Relaxed structures: Cs2ZrF6

In Cs2ZrF6, every Zr atom was replaced by Ti, Sn or Hf. Each began in the structure of Cs2ZrF6, and the atoms and the lattice relaxed within its symmetry.

Cs2ZrF6 (P-3m1), relaxed in LDA (VASP):
{"group": "P-3m1", "cell": {"a": 6.204, "c": 4.767}, "sites": [["Cs", "2d", "1/3", "2/3", 0.7036], ["F", "6i", 0.156, 0.3121, 0.2299], ["Zr", "1a", 0, 0, 0]]}

Cs2TiF6 (P-3m1), relaxed in LDA (VASP):
{"group": "P-3m1", "cell": {"a": 6.019, "c": 4.753}, "sites": [["Cs", "2d", "1/3", "2/3", 0.7018], ["F", "6i", 0.1484, 0.2969, 0.2192], ["Ti", "1a", 0, 0, 0]]}

Cs2SnF6 (P-3m1), relaxed in LDA (VASP):
{"group": "P-3m1", "cell": {"a": 6.144, "c": 4.784}, "sites": [["Cs", "2d", "1/3", "2/3", 0.7025], ["F", "6i", 0.1553, 0.3106, 0.2268], ["Sn", "1a", 0, 0, 0]]}

Cs2HfF6 (P-3m1), relaxed in LDA (VASP):
{"group": "P-3m1", "cell": {"a": 6.178, "c": 4.769}, "sites": [["Cs", "2d", "1/3", "2/3", 0.7021], ["F", "6i", 0.1547, 0.3094, 0.2286], ["Hf", "1a", 0, 0, 0]]}

Cs2TiF6 (P-3m1), held on the lattice of Cs2ZrF6, relaxed in LDA (VASP):
{"group": "P-3m1", "cell": {"a": 6.204, "c": 4.767}, "sites": [["Cs", "2d", "1/3", "2/3", 0.7029], ["F", "6i", 0.1448, 0.2895, 0.218], ["Ti", "1a", 0, 0, 0]]}
